Relaxed structures: TiCo8

Films of TiCo8 were cut with (100), (110) or (101) faces. Each has the bulk's composition, and bare surfaces. Indices refer to the conventional cell of the ordered crystal (I4/mmm). On the cubic axes of the simpler crystal in which Ti and Co aren't told apart, (100) is of the type {110}, (110) is of the type {100} and (101) is of the type {311}. The in-plane lattice was held at the bulk's, and all atoms relaxed.

The (100) surface of TiCo8 (I4/mmm), 11.2 Å film, spin-polarized, relaxed in r2SCAN (doubtful):
27
Lattice="7.556 0 0 0 3.5488 0 0 0 23.0298" pbc="T T F"
Co 0 0 6.639
Co 2.429 0 6.623
Co 5.127 0 6.623
Co 1.191 1.774 7.73
Ti 3.778 1.774 7.668
Co 6.365 1.774 7.73
Co 0 0 8.949
Co 2.471 0 9.064
Co 5.085 0 9.064
Co 1.31 1.774 10.193
Co 6.246 1.774 10.193
Co 3.778 1.774 10.301
Ti 0 0 11.515
Co 2.576 0 11.515
Co 4.98 0 11.515
Co 3.778 1.774 12.729
Co 1.31 1.774 12.837
Co 6.246 1.774 12.837
Co 2.471 0 13.966
Co 5.085 0 13.966
Co 0 0 14.081
Co 1.191 1.774 15.3
Co 6.365 1.774 15.3
Ti 3.778 1.774 15.361
Co 0 0 16.391
Co 2.429 0 16.407
Co 5.127 0 16.407

The (100) surface of TiCo8 (I4/mmm), 11.2 Å film, spin-polarized, relaxed in PBEsol:
27
Lattice="7.4475 0 0 0 3.5006 0 0 0 23.0298" pbc="T T F"
Co 2.415 0 6.633
Co 5.032 0 6.633
Co 0 0 6.677
Ti 3.724 1.75 7.725
Co 1.192 1.75 7.768
Co 6.255 1.75 7.768
Co 0 0 8.991
Co 2.439 0 9.078
Co 5.008 0 9.078
Co 1.292 1.75 10.214
Co 6.155 1.75 10.214
Co 3.724 1.75 10.309
Ti 0 0 11.515
Co 2.533 0 11.515
Co 4.914 0 11.515
Co 3.724 1.75 12.721
Co 1.292 1.75 12.815
Co 6.155 1.75 12.815
Co 0 0 14.038
Co 2.439 0 13.952
Co 5.008 0 13.952
Co 1.192 1.75 15.262
Ti 3.724 1.75 15.305
Co 6.255 1.75 15.262
Co 0 0 16.353
Co 2.415 0 16.396
Co 5.032 0 16.396

The (110) surface of TiCo8 (I4/mmm), 10.5 Å film, spin-polarized, relaxed in r2SCAN (doubtful):
18
Lattice="3.5488 0 0 -1.7744 5.3429 0 0 0 21.9181" pbc="T T F"
Co 0 0 6.48
Co 1.774 1.807 6.525
Co 0 3.536 6.525
Ti 1.774 0 8.301
Co 0 1.835 8.267
Co 1.774 3.508 8.267
Co 0 0 10.143
Co 1.774 1.827 10.105
Co 0 3.515 10.105
Co 1.774 0 11.775
Co 0 1.827 11.813
Co 1.774 3.515 11.813
Ti 0 0 13.617
Co 1.774 1.835 13.651
Co 0 3.508 13.651
Co 1.774 0 15.438
Co 0 1.807 15.393
Co 1.774 3.536 15.393

The (110) surface of TiCo8 (I4/mmm), 10.5 Å film, spin-polarized, relaxed in PBEsol:
18
Lattice="3.5006 0 0 -1.7503 5.2662 0 0 0 21.9181" pbc="T T F"
Co 0 0 6.563
Co 1.75 1.803 6.609
Co 0 3.463 6.609
Ti 1.75 0 8.315
Co 0 1.83 8.318
Co 1.75 3.436 8.318
Co 1.75 1.788 10.116
Co 0 3.479 10.116
Co 0 0 10.152
Co 1.75 0 11.766
Co 0 1.788 11.802
Co 1.75 3.479 11.802
Ti 0 0 13.603
Co 1.75 1.83 13.6
Co 0 3.436 13.6
Co 0 1.803 15.309
Co 1.75 3.463 15.309
Co 1.75 0 15.355

The (101) surface of TiCo8 (I4/mmm), 9.5 Å film, spin-polarized, relaxed in r2SCAN (doubtful):
27
Lattice="5.6298 0.0004 0 -0.5596 5.6019 0 0 0 21.4873" pbc="T T F"
Co 1.286 0.588 6.576
Co 2.699 2.653 6.575
Co 4.613 4.264 6.576
Ti 4.465 1.055 7.336
Co 0.61 2.88 7.583
Co 2.266 4.709 7.583
Co 2.238 1.33 8.583
Co 3.969 3.243 8.583
Co 0.034 5.064 8.627
Co 0.08 1.677 9.662
Co 1.669 3.585 9.67
Co 3.409 5.356 9.662
Co 1.67 0.128 10.744
Ti 3.39 2.028 10.744
Co 5.109 3.928 10.744
Co 5.11 0.471 11.818
Co 1.07 2.377 11.825
Co 2.811 4.301 11.825
Co 2.81 0.812 12.904
Co 4.541 2.725 12.904
Co 0.556 4.592 12.861
Co 0.54 1.175 13.904
Co 3.955 4.948 13.904
Ti 2.315 3 14.152
Co 4.081 1.402 14.913
Co -0.136 3.467 14.911
Co 1.607 5.393 14.911

The (101) surface of TiCo8 (I4/mmm), 9.5 Å film, spin-polarized, relaxed in PBEsol (doubtful):
27
Lattice="5.5494 0 0 -0.552 5.5219 0 0 0 21.4873" pbc="T T F"
Co 1.258 0.601 6.635
Co 2.679 2.598 6.643
Co 4.525 4.21 6.635
Ti 4.409 1.032 7.443
Co 0.589 2.845 7.614
Co 2.225 4.652 7.614
Co 2.187 1.319 8.628
Co 3.903 3.215 8.628
Co 0.013 5.01 8.65
Co 0.064 1.661 9.692
Co 1.64 3.539 9.681
Co 3.351 5.293 9.692
Co 1.651 0.131 10.744
Ti 3.341 1.998 10.744
Co 5.031 3.866 10.744
Co 5.043 0.458 11.806
Co 1.07 2.336 11.795
Co 2.78 4.225 11.795
Co 0.568 4.508 12.837
Co 2.78 0.782 12.86
Co 4.496 2.678 12.86
Co 0.544 1.152 13.873
Co 3.905 4.866 13.873
Ti 2.274 2.965 14.045
Co 4.004 1.399 14.845
Co -0.125 3.396 14.852
Co 1.606 5.309 14.852
